Computed properties of Sc3Se2SF3 (R32)

Sc3Se2SF3 was derived from YSeF (P-6m2) by replacing 33.3% of the Se by S in an ordered pattern, then replacing Y by Sc.

Method
The geometry is from r2SCAN (500 eV cutoff) under symmetry constraints. Single-point runs followed with the hybrid HSE06 and the hybrid DSH+SOC. Values from PBEsol follow a separate relaxation.

Computing times, on virtual CPUs of a shared Intel Xeon server
Method | k-points | One run
r2SCAN | 5×5×5 | 2.2 min on 1 CPU
PBEsol | 5×5×5 | 74 s on 1 CPU
r2SCAN+SOC | 5×5×5 | 1.7 min on 2 CPUs
HSE06 | 3×3×3 | 2 min on 1 CPU
DSH+SOC | 3×3×3 | 8.3 min on 2 CPUs
One run is the wall time to compute the 9-atom cell from scratch, at fixed geometry with those k-points, plus any analysis of its bands, orbitals and charges, which differs between methods. One run of DSH+SOC leaves out the run for its permittivity.

The formation energy's elemental references include the S8 molecule. DSH is the doubly screened hybrid on PBE, with full exact exchange at short range, a share 1/ε∞ at long range, and a range that follows from the valence electrons' density. By the cell's electronic permittivity in r2SCAN, 1/ε∞ is 12.6%.

Properties
Band gap (eV): r2SCAN gives 1.40, HSE06 gives 1.97, PBEsol gives 0.97, DSH+SOC gives 2.16
Formation energy (eV/atom): r2SCAN gives −2.848, PBEsol gives −2.610
Volume per atom (Å³): r2SCAN gives 15.28, PBEsol gives 14.88
Mean static permittivity: r2SCAN gives 48.5
Bulk modulus (GPa): PBEsol gives 114
Harmonic-mean electron mass (m_e): r2SCAN gives 0.372, PBEsol gives 0.284

In r2SCAN the gap is direct; the valence edge is mainly Se p and S p; the conduction edge is mainly Sc d.

Stability
At 0 K, r2SCAN finds no imaginary vibration at the zone centre.

Structure
The crystal is trigonal (R32). Its primitive cell in extended XYZ format, in Å:
9
Lattice="-3.7445 0 -3.7753 1.8723 3.2429 -3.7753 1.8723 -3.2429 -3.7753" pbc="T T T"
F -1.867 1.084 -3.775
F 1.867 1.084 -3.775
F 1.872 1.075 -7.551
S -1.872 -1.081 -5.663
Se 1.872 -1.081 -5.66
Se 0 2.162 -5.666
Sc -3.715 0.017 -3.775
Sc 0 -0.035 -3.775
Sc -0.03 0.017 -7.551